Na3LiV2O6 (C2/c)

The starting structure is that of Na2RuO3 (C2/c), with Ru replaced by V, and the Na on one of its sites replaced by Li.

VASP relaxed the atoms and the lattice in PBE+U, with PBE PAW potentials (Li_sv, O, Na_pv, V_pv), a 520 eV cutoff, Gaussian smearing of 0.05 eV, U = 3.25 eV on V d and 5×5×2 k-points along the computed cell's own vectors. r2SCAN was run once at that geometry, with no U, from the same starting spins. The spins are collinear and spin–orbit coupling is left out, so no moment has an orbital part. An atom's moment is the part within a sphere round it, so the atoms' moments needn't add up to the cell's. In a test, such moments on V to Ni lay typically 0.2 to 0.4 μB from measured ordered moments. In a test, a search of spin orders like the one below ended with antiparallel spins for three in four known antiferromagnets, and with parallel ones for seven in eight ferromagnets.

Computing times, on virtual CPUs of a shared server
Method | k-points | Work | Runs | Total CPU time
PBE+U (VASP) | 5×5×2 | 1 cell of 24 atoms, relaxed | 16 | 8.9 h
r2SCAN (VASP) | 5×5×2 | 1 cell of 24 atoms, fixed geometry | 1 | 44 min
A total includes any relaxation, mostly from another method's geometry, and further runs for band edges, spin states, other properties or references, whose cells and meshes can differ.

The PBE+U formation energy is against the pure elements, each relaxed by the same method but with no U on V. It includes the fitted corrections of Wang et al. (2021) that the Materials Project uses: −0.687 eV for each O and −1.700 eV for each V. In a test on known compounds, such values lay typically 0.05 eV per atom from measured enthalpies, and over 0.18 in one case of ten. It doesn't show whether the crystal is stable against other compounds.

The crystal is monoclinic (C2/c). Its 24-atom cell in fractional coordinates:
a, b, c = 5.367, 5.367, 10.675 Å; α, β, γ = 94.93°, 94.93°, 120.88°
Li 0 0.5 0
Li 0.5 0 0.5
O 0.4292 0.9141 0.1483
O 0.5254 0.6675 0.6476
O 0.4746 0.3325 0.3524
O 0.7052 0.9422 0.3613
O 0.3325 0.4746 0.8524
O 0.5708 0.0859 0.8517
O 0.0578 0.2948 0.1387
O 0.9141 0.4292 0.6483
O 0.0859 0.5708 0.3517
O 0.2948 0.0578 0.6387
O 0.6675 0.5254 0.1476
O 0.9422 0.7052 0.8613
Na 0.0699 0.9301 0.25
Na 0.1567 0.3154 0.497
Na 0.3154 0.1567 0.997
Na 0.6846 0.8433 0.003
Na 0.8433 0.6846 0.503
Na 0.9301 0.0699 0.75
V 0.5924 0.4076 0.75
V 0.7294 0.2706 0.25
V 0.4076 0.5924 0.25
V 0.2706 0.7294 0.75

Spin moments in μB, in the same order of atoms:
PBE+U: 0.00 0.00 −0.03 −0.01 −0.01 −0.03 −0.01 −0.03 −0.03 −0.03 −0.03 −0.03 −0.01 −0.03 0.00 0.00 0.00 0.00 0.00 0.00 1.03 1.05 1.03 1.05
r2SCAN: 0.00 0.00 −0.04 0.00 0.00 −0.04 0.00 −0.04 −0.04 −0.04 −0.04 −0.04 0.00 −0.04 0.00 0.00 0.00 0.00 0.00 0.00 1.02 1.05 1.02 1.05

Property | Method and value
Net spin moment of the 24-atom cell | PBE+U gives 4.00 μB, r2SCAN gives 4.00 μB
Formation energy | PBE+U gives −2.285 eV/atom
Volume | PBE+U gives 10.83 Å³ per atom

In PBE+U the state given has parallel spins, and a gap at the computed k-points. Its spins started with sizes of 3 μB on V. The crystal was first relaxed from a start with parallel spins, and two other patterns of signs were then tried at that geometry. The first state is the one given. The nearest other had antiparallel spins that cancel, and lay within 1 meV per atom of V of it, above or below. So small a difference leaves the true order open. The relaxation kept the symmetry of the atoms and their starting spins. Any distortions of under 0.02 Å were then averaged out.